Relaxed structures: InGa5As6

In InGa5As6, one As atom in 24 (site 2 of 6) was replaced by C, Si or Ge. All runs used one cell of 48 atoms, in which the atoms and the lattice relaxed.

C substituting for As (site 2 of 6) in InGa5As6 (Pm), 1 in 24, relaxed in PBEsol:
48
Lattice="-6.9645 8.0022 -0.0007 -6.9645 -8.0022 -0.0007 -6.9635 0 9.86" pbc="T T T"
Ga -10.461 2.001 -0.001
As -8.185 -6.002 0.645
As -8.134 -1.997 0.702
As -8.106 2.001 0.659
As -8.134 5.998 0.702
As -4.651 -4.003 0.836
As -11.615 0.002 0.836
As -4.612 0.058 0.758
As -4.612 3.943 0.758
Ga -11.594 -4.032 3.226
Ga -4.629 0.031 3.226
In -8.144 2.001 3.248
In -8.088 -6.002 3.254
In -8.126 -1.953 3.304
Ga -11.601 0.021 3.289
Ga -11.601 3.98 3.289
In -8.126 5.954 3.304
As -12.654 -2.022 4.127
As -5.689 -1.979 4.128
As -5.723 2.001 4.147
As -9.388 -4.002 4.213
As -16.352 0.001 4.213
As -12.653 2.001 4.231
As -9.421 0.037 4.32
As -9.421 3.965 4.32
Ga -12.764 -6.002 6.6
Ga -9.252 -3.979 6.649
Ga -12.769 -2.044 6.581
Ga -16.217 -0.022 6.648
Ga -12.769 6.045 6.581
Ga -12.369 2.001 6.717
Ga -9.51 0.328 6.788
Ga -9.51 3.673 6.788
As -13.828 0.041 7.328
As -13.828 3.96 7.328
As -14.016 -4.033 7.35
As -10.449 -1.939 7.417
As -7.052 0.032 7.351
As -17.414 2.001 7.425
C -10.468 2.001 7.449
As -10.449 5.94 7.417
Ga -10.466 2.001 9.475
Ga -13.913 -4.016 9.796
Ga -17.447 -2.004 9.849
Ga -10.483 -1.997 9.85
Ga -13.887 -0.023 9.773
Ga -6.948 0.015 9.796
Ga -13.887 4.024 9.773

Si substituting for As (site 2 of 6) in InGa5As6 (Pm), 1 in 24, relaxed in PBEsol:
48
Lattice="-7.018 8.0812 0.0022 -7.018 -8.0812 0.0022 -7.0211 0 9.9307" pbc="T T T"
Ga -10.544 2.02 0.009
As -8.195 -6.061 0.685
As -8.182 -2.028 0.68
As -8.175 2.02 0.688
As -8.182 6.068 0.68
As -4.678 -4.039 0.841
As -11.696 -0.001 0.843
As -4.678 0.008 0.849
As -4.678 4.033 0.849
In -8.182 -6.061 3.287
Ga -11.707 -4.033 3.315
In -8.18 -2.023 3.282
Ga -11.689 0.011 3.316
Ga -4.689 -0.008 3.313
In -8.199 2.02 3.296
Ga -11.689 4.03 3.316
In -8.18 6.063 3.282
As -12.772 -2.01 4.181
As -5.754 -2.031 4.179
As -12.777 2.02 4.188
As -5.759 2.02 4.172
As -9.467 -4.041 4.251
As -16.485 0.001 4.253
As -9.457 -0.013 4.263
As -9.457 4.053 4.263
Ga -12.857 -6.061 6.627
Ga -12.844 -2.012 6.632
Ga -12.844 6.052 6.632
Ga -9.382 -4.033 6.699
Ga -16.4 -0.007 6.701
Ga -9.406 0.064 6.722
Ga -12.784 2.02 6.654
Ga -9.406 3.977 6.722
As -14.028 -4.031 7.395
As -14.029 0.012 7.4
As -7.01 -0.009 7.393
As -14.029 4.028 7.4
As -17.555 -2.032 7.484
As -10.537 -2.009 7.482
As -17.564 2.02 7.49
Si -10.545 2.02 7.494
Ga -14.012 -4.052 9.856
Ga -17.573 -2.027 9.931
Ga -10.555 -2.013 9.929
Ga -14.008 -0.006 9.861
Ga -6.994 0.012 9.854
Ga -10.566 2.02 9.872
Ga -14.008 4.047 9.861

Ge substituting for As (site 2 of 6) in InGa5As6 (Pm), 1 in 24, relaxed in PBEsol:
48
Lattice="-7.0211 8.0954 0.0055 -7.0211 -8.0954 0.0055 -7.0289 0 9.9333" pbc="T T T"
Ga -10.549 2.024 0.015
As -8.193 -6.072 0.688
As -8.184 -2.033 0.682
As -8.179 2.024 0.693
As -8.184 6.081 0.682
As -4.679 -4.046 0.843
As -11.701 -0.001 0.848
As -4.683 0.002 0.858
As -4.683 4.046 0.858
In -8.191 -6.072 3.294
Ga -11.715 -4.037 3.328
In -8.186 -2.03 3.284
Ga -11.696 0.009 3.322
Ga -4.694 -0.011 3.322
In -8.204 2.024 3.303
Ga -11.696 4.039 3.322
In -8.186 6.078 3.284
As -12.78 -2.011 4.187
As -5.759 -2.037 4.182
As -12.781 2.024 4.187
As -5.76 2.024 4.172
As -9.47 -4.049 4.254
As -16.491 0.001 4.259
As -9.457 -0.016 4.257
As -9.457 4.063 4.257
Ga -12.866 -6.072 6.631
Ga -12.852 -2.012 6.637
Ga -12.852 6.06 6.637
Ga -9.397 -4.042 6.703
Ga -16.419 -0.006 6.708
Ga -9.4 0.039 6.715
Ga -12.828 2.024 6.654
Ga -9.4 4.009 6.715
As -14.029 -4.036 7.399
As -14.047 0.008 7.407
As -7.007 -0.012 7.394
As -14.047 4.04 7.407
As -17.566 -2.031 7.492
As -10.545 -2.017 7.487
As -17.576 2.024 7.498
Ge -10.549 2.024 7.495
Ga -14.022 -4.058 9.86
Ga -17.584 -2.03 9.939
Ga -10.563 -2.018 9.933
Ga -14.022 -0.006 9.869
Ga -7.001 0.01 9.855
Ga -10.581 2.024 9.91
Ga -14.022 4.054 9.869
